Relaxed structures: Ba2SH2

In Ba2SH2, one S atom in 6 was replaced by As, Se or Sb. All runs used one cell of 30 atoms, in which the atoms and the lattice relaxed.

As substituting for S in Ba2SH2 (P-3m1), 1 in 6, spin-polarized, relaxed in HSE06 (VASP) (doubtful: the run may have ended in a false, metastable or unconverged electronic or spin state):
{"group": "P-31m", "cell": {"a": 7.819, "c": 14.769}, "sites": [["As", "1a", 0, 0, 0], ["Ba", "6k", 0, 0.3326, 0.6239], ["Ba", "6k", 0, 0.3418, 0.1294], ["H", "6k", 0, 0.3313, 0.8069], ["H", "6k", 0, 0.3359, 0.3127], ["S", "1b", 0, 0, 0.5], ["S", "2c", "1/3", "2/3", 0], ["S", "2d", "1/3", "2/3", 0.5]]}

As substituting for S in Ba2SH2 (P-3m1), 1 in 6, spin-polarized, relaxed in PBEsol (Quantum ESPRESSO):
{"group": "P-31m", "cell": {"a": 7.754, "c": 14.536}, "sites": [["As", "1a", 0, 0, 0], ["Ba", "6k", 0, 0.3324, 0.6247], ["Ba", "6k", 0, 0.3427, 0.1283], ["H", "6k", 0, 0.33, 0.8093], ["H", "6k", 0, 0.3357, 0.313], ["S", "1b", 0, 0, 0.5], ["S", "2c", "1/3", "2/3", 0], ["S", "2d", "1/3", "2/3", 0.5]]}

As substituting for S in Ba2SH2 (P-3m1), 1 in 6, spin-polarized, relaxed in r2SCAN (VASP):
{"group": "P-31m", "cell": {"a": 7.874, "c": 14.683}, "sites": [["As", "1a", 0, 0, 0], ["Ba", "6k", 0, 0.3323, 0.6246], ["Ba", "6k", 0, 0.3446, 0.127], ["H", "6k", 0, 0.327, 0.8098], ["H", "6k", 0, 0.3366, 0.3122], ["S", "1b", 0, 0, 0.5], ["S", "2c", "1/3", "2/3", 0], ["S", "2d", "1/3", "2/3", 0.5]]}

As substituting for S in Ba2SH2 (P-3m1), 1 in 6, spin-polarized, relaxed in LDA (SIESTA):
{"group": "P-31m", "cell": {"a": 7.695, "c": 14.417}, "sites": [["As", "1a", 0, 0, 0], ["Ba", "6k", 0, 0.3324, 0.6249], ["Ba", "6k", 0, 0.3421, 0.1284], ["H", "6k", 0, 0.3302, 0.8097], ["H", "6k", 0, 0.3356, 0.3132], ["S", "1b", 0, 0, 0.5], ["S", "2c", "1/3", "2/3", 0], ["S", "2d", "1/3", "2/3", 0.5]]}

Se substituting for S in Ba2SH2 (P-3m1), 1 in 6, relaxed in HSE06 (VASP):
{"group": "P-31m", "cell": {"a": 7.82, "c": 14.692}, "sites": [["Ba", "6k", 0, 0.3328, 0.6245], ["Ba", "6k", 0, 0.3389, 0.1274], ["H", "6k", 0, 0.3315, 0.8088], ["H", "6k", 0, 0.335, 0.3118], ["S", "1b", 0, 0, 0.5], ["S", "2c", "1/3", "2/3", 0], ["S", "2d", "1/3", "2/3", 0.5], ["Se", "1a", 0, 0, 0]]}

Se substituting for S in Ba2SH2 (P-3m1), 1 in 6, relaxed in PBEsol (Quantum ESPRESSO):
{"group": "P-31m", "cell": {"a": 7.74, "c": 14.537}, "sites": [["Ba", "6k", 0, 0.3327, 0.6249], ["Ba", "6k", 0, 0.3391, 0.1278], ["H", "6k", 0, 0.3305, 0.8094], ["H", "6k", 0, 0.3351, 0.3123], ["S", "1b", 0, 0, 0.5], ["S", "2c", "1/3", "2/3", 0], ["S", "2d", "1/3", "2/3", 0.5], ["Se", "1a", 0, 0, 0]]}

Se substituting for S in Ba2SH2 (P-3m1), 1 in 6, relaxed in r2SCAN (VASP):
{"group": "P-31m", "cell": {"a": 7.836, "c": 14.741}, "sites": [["Ba", "6k", 0, 0.3328, 0.6247], ["Ba", "6k", 0, 0.3388, 0.1276], ["H", "6k", 0, 0.3313, 0.809], ["H", "6k", 0, 0.335, 0.3119], ["S", "1b", 0, 0, 0.5], ["S", "2c", "1/3", "2/3", 0], ["S", "2d", "1/3", "2/3", 0.5], ["Se", "1a", 0, 0, 0]]}

Se substituting for S in Ba2SH2 (P-3m1), 1 in 6, relaxed in LDA (SIESTA):
{"group": "P-31m", "cell": {"a": 7.685, "c": 14.423}, "sites": [["Ba", "6k", 0, 0.3327, 0.6251], ["Ba", "6k", 0, 0.3391, 0.128], ["H", "6k", 0, 0.3302, 0.8096], ["H", "6k", 0, 0.3351, 0.3125], ["S", "1b", 0, 0, 0.5], ["S", "2c", "1/3", "2/3", 0], ["S", "2d", "1/3", "2/3", 0.5], ["Se", "1a", 0, 0, 0]]}

Sb substituting for S in Ba2SH2 (P-3m1), 1 in 6, spin-polarized, relaxed in HSE06 (VASP):
{"group": "P-31m", "cell": {"a": 7.906, "c": 14.696}, "sites": [["Ba", "6k", 0, 0.3315, 0.6231], ["Ba", "6k", 0, 0.3546, 0.1298], ["H", "6k", 0, 0.3229, 0.8072], ["H", "6k", 0, 0.3397, 0.314], ["S", "1b", 0, 0, 0.5], ["S", "2c", "1/3", "2/3", 0], ["S", "2d", "1/3", "2/3", 0.5], ["Sb", "1a", 0, 0, 0]]}

Sb substituting for S in Ba2SH2 (P-3m1), 1 in 6, spin-polarized, relaxed in PBEsol (Quantum ESPRESSO):
{"group": "P-31m", "cell": {"a": 7.789, "c": 14.612}, "sites": [["Ba", "6k", 0, 0.3314, 0.6234], ["Ba", "6k", 0, 0.3521, 0.1315], ["H", "6k", 0, 0.325, 0.807], ["H", "6k", 0, 0.3387, 0.3149], ["S", "1b", 0, 0, 0.5], ["S", "2c", "1/3", "2/3", 0], ["S", "2d", "1/3", "2/3", 0.5], ["Sb", "1a", 0, 0, 0]]}

Sb substituting for S in Ba2SH2 (P-3m1), 1 in 6, spin-polarized, relaxed in r2SCAN (VASP):
{"group": "P-31m", "cell": {"a": 7.919, "c": 14.753}, "sites": [["Ba", "6k", 0, 0.3314, 0.6233], ["Ba", "6k", 0, 0.3544, 0.13], ["H", "6k", 0, 0.3227, 0.8072], ["H", "6k", 0, 0.3397, 0.3141], ["S", "1b", 0, 0, 0.5], ["S", "2c", "1/3", "2/3", 0], ["S", "2d", "1/3", "2/3", 0.5], ["Sb", "1a", 0, 0, 0]]}

Sb substituting for S in Ba2SH2 (P-3m1), 1 in 6, spin-polarized, relaxed in LDA (SIESTA):
{"group": "P-31m", "cell": {"a": 7.731, "c": 14.483}, "sites": [["Ba", "6k", 0, 0.3313, 0.6237], ["Ba", "6k", 0, 0.3523, 0.1313], ["H", "6k", 0, 0.3234, 0.8076], ["H", "6k", 0, 0.3387, 0.3151], ["S", "1b", 0, 0, 0.5], ["S", "2c", "1/3", "2/3", 0], ["S", "2d", "1/3", "2/3", 0.5], ["Sb", "1a", 0, 0, 0]]}
